Tetragonal AgInCuSn from first principles

This crystal was derived from AgInPdSn (I-4m2; itself made from AgIn3 by substitution) by replacing Pd by Cu.

We optimised the atoms and lattice with plane-wave r2SCAN in our DFT code, keeping the symmetry. For comparison we relaxed it with PBEsol (our DFT code).

Computing times, on virtual CPUs of a shared Intel Xeon (Granite Rapids) server
Method | k-points | One run
r2SCAN (our DFT code) | 11×11×11 | 3.9 min on 1 CPU
r2SCAN (GPAW) | 11×11×11 | not given
PBEsol (our DFT code) | 11×11×11 | 1.9 min on 1 CPU
TPSS (VASP) | 11×11×11 | not given
One run is the wall time to compute the 4-atom cell from scratch, at fixed geometry with those k-points, plus any analysis of its bands, orbitals and charges, which differs between methods.

A machine-learned potential finds that this structure, once disturbed, distorts and gains at least 96 meV per atom. The density of states is a broadened average over interpolated bands, and can be 20% or more from the value at the Fermi level itself. The Fermi velocity is from interpolated bands, which at times puts it 10 to 20% too low.

Property | Method and value
Formation energy (eV/atom) | r2SCAN gives 0.196, PBEsol gives 0.133
Volume per atom (Å³) | r2SCAN gives 19.48, PBEsol gives 18.99
Density of states at E_F (states/eV per atom) | r2SCAN gives 0.35, PBEsol gives 0.40
Highest phonon at Γ (cm⁻¹) | PBEsol gives 137
Mean Fermi velocity (10⁵ m/s) | r2SCAN gives 11.8, PBEsol gives 10.6

It has no band gap in r2SCAN. The machine-learned potential MACE-MPA-0 has no result, as it relaxes the parent to another structure.

At 0 K, PBEsol finds no imaginary vibration at the zone centre. In r2SCAN it is unstable against its elements.

The crystal is tetragonal (I-4m2). Its primitive cell in POSCAR format:
AgInCuSn
1.0
-2.161 2.161 4.1706
2.161 -2.161 4.1706
2.161 2.161 -4.1706
Cu Ag In Sn
1 1 1 1
Direct
0.5 0.5 0
0 0 0
0.25 0.75 0.5
0.75 0.25 0.5